Relaxed structures: LaZnNiGe2

Films of LaZnNiGe2 with (100) faces were cut to different thicknesses. Each has the bulk's composition, and bare surfaces. The in-plane lattice was held at the bulk's, and all atoms relaxed.

The (100) surface of LaZnNiGe2 (I-4m2), 4.1 Å film, relaxed in r2SCAN:
10
Lattice="10.373 0 0 0 4.186 0 0 0 15.0723" pbc="T T F"
Zn 7.821 0 6.15
Ge 9.268 2.093 6.061
Ge 1.485 2.093 6.694
La 4.873 2.093 6.736
Ni 2.486 0 7.264
Ni 7.672 2.093 7.808
La 10.06 0 8.337
Ge 6.671 0 8.379
Zn 2.635 2.093 8.923
Ge 4.081 0 9.011

The (100) surface of LaZnNiGe2 (I-4m2), 4.1 Å film, relaxed in PBEsol:
10
Lattice="10.3007 0 0 0 4.1437 0 0 0 15.0723" pbc="T T F"
Ge 9.19 2.072 6.057
Zn 7.729 0 6.167
Ge 1.485 2.072 6.65
La 4.866 2.072 6.771
Ni 2.483 0 7.232
Ni 7.633 2.072 7.84
La 10.016 0 8.301
Ge 6.635 0 8.423
Zn 2.578 2.072 8.905
Ge 4.04 0 9.015

The (100) surface of LaZnNiGe2 (I-4m2), 4.1 Å film, relaxed in r2SCAN+rVV10:
10
Lattice="10.3296 0 0 0 4.1696 0 0 0 15.0723" pbc="T T F"
Ge 9.227 2.085 6.067
Zn 7.781 0 6.164
Ge 1.477 2.085 6.675
La 4.858 2.085 6.724
Ni 2.481 0 7.25
Ni 7.645 2.085 7.823
La 10.023 0 8.348
Ge 6.642 0 8.397
Zn 2.616 2.085 8.908
Ge 4.062 0 9.006

The (100) surface of LaZnNiGe2 (I-4m2), 6.2 Å film, relaxed in r2SCAN:
15
Lattice="10.373 0 0 0 4.186 0 0 0 17.1445" pbc="T T F"
Zn 7.75 0 6.154
Ge 1.359 2.093 6.299
La 5.295 2.093 6.508
Ge 9.045 2.093 6.526
Ni 2.372 0 6.898
Ge 4.054 0 8.572
Ge 6.705 0 8.572
La 10.277 0 8.572
Zn 2.552 2.093 8.572
Ni 7.752 2.093 8.572
Ni 2.372 0 10.246
La 5.295 2.093 10.636
Ge 9.045 2.093 10.618
Ge 1.359 2.093 10.846
Zn 7.75 0 10.991

The (100) surface of LaZnNiGe2 (I-4m2), 6.2 Å film, relaxed in PBEsol:
15
Lattice="10.3007 0 0 0 4.1437 0 0 0 17.1445" pbc="T T F"
Zn 7.669 0 6.191
Ge 1.365 2.072 6.288
La 5.21 2.072 6.533
Ge 8.994 2.072 6.545
Ni 2.385 0 6.892
Ge 4.036 0 8.572
Ge 6.649 0 8.572
La 10.233 0 8.572
Zn 2.527 2.072 8.572
Ni 7.715 2.072 8.572
Ni 2.385 0 10.253
La 5.21 2.072 10.612
Ge 8.994 2.072 10.6
Ge 1.365 2.072 10.856
Zn 7.669 0 10.953

The (100) surface of LaZnNiGe2 (I-4m2), 6.2 Å film, relaxed in r2SCAN+rVV10:
15
Lattice="10.3296 0 0 0 4.1696 0 0 0 17.1445" pbc="T T F"
Zn 7.712 0 6.174
Ge 1.361 2.085 6.294
La 5.245 2.085 6.504
Ge 9.015 2.085 6.528
Ni 2.378 0 6.89
Ge 4.037 0 8.572
Ge 6.67 0 8.572
La 10.243 0 8.572
Zn 2.537 2.085 8.572
Ni 7.727 2.085 8.572
Ni 2.378 0 10.255
La 5.245 2.085 10.641
Ge 9.015 2.085 10.616
Ge 1.361 2.085 10.85
Zn 7.712 0 10.971

The (100) surface of LaZnNiGe2 (I-4m2), 8.3 Å film, relaxed in r2SCAN:
20
Lattice="10.373 0 0 0 4.186 0 0 0 19.2168" pbc="T T F"
Zn 7.801 0 6.12
Ge 1.28 2.093 6.246
La 5.397 2.093 6.53
Ge 8.966 2.093 6.569
Ni 2.318 0 6.837
Zn 2.562 2.093 8.439
Ge 4.002 0 8.499
Ge 6.644 0 8.475
La 10.304 0 8.51
Ni 7.775 2.093 8.742
Ni 2.589 0 10.475
Ge 1.458 2.093 10.742
La 5.118 2.093 10.706
Ge 9.189 2.093 10.718
Zn 7.749 0 10.778
Ni 7.505 2.093 12.38
Ge 3.779 0 12.648
La 0.21 0 12.687
Ge 6.467 0 12.971
Zn 2.615 2.093 13.096

The (100) surface of LaZnNiGe2 (I-4m2), 8.3 Å film, relaxed in PBEsol:
20
Lattice="10.3007 0 0 0 4.1437 0 0 0 19.2168" pbc="T T F"
Zn 7.717 0 6.126
Ge 1.322 2.072 6.261
La 5.259 2.072 6.553
Ge 8.904 2.072 6.595
Ni 2.358 0 6.858
Ge 6.594 0 8.447
Ge 3.993 0 8.544
La 10.249 0 8.517
Zn 2.54 2.072 8.492
Ni 7.719 2.072 8.743
Ni 2.568 0 10.474
Zn 7.69 0 10.725
La 5.098 2.072 10.699
Ge 9.143 2.072 10.672
Ge 1.444 2.072 10.77
Ni 7.508 2.072 12.359
Ge 3.753 0 12.622
La 0.109 0 12.664
Ge 6.472 0 12.956
Zn 2.567 2.072 13.091

The (100) surface of LaZnNiGe2 (I-4m2), 8.3 Å film, relaxed in r2SCAN+rVV10:
20
Lattice="10.3296 0 0 0 4.1696 0 0 0 19.2168" pbc="T T F"
Zn 7.755 0 6.139
Ge 1.313 2.085 6.248
La 5.307 2.085 6.521
Ge 8.939 2.085 6.563
Ni 2.346 0 6.84
Ge 3.985 0 8.529
Ge 6.605 0 8.468
La 10.271 0 8.51
Zn 2.548 2.085 8.466
Ni 7.742 2.085 8.724
Ni 2.578 0 10.493
Ge 1.44 2.085 10.749
La 5.106 2.085 10.707
Ge 9.15 2.085 10.688
Zn 7.713 0 10.751
Ni 7.511 2.085 12.377
La 0.142 0 12.695
Ge 3.774 0 12.653
Ge 6.478 0 12.969
Zn 2.59 2.085 13.078
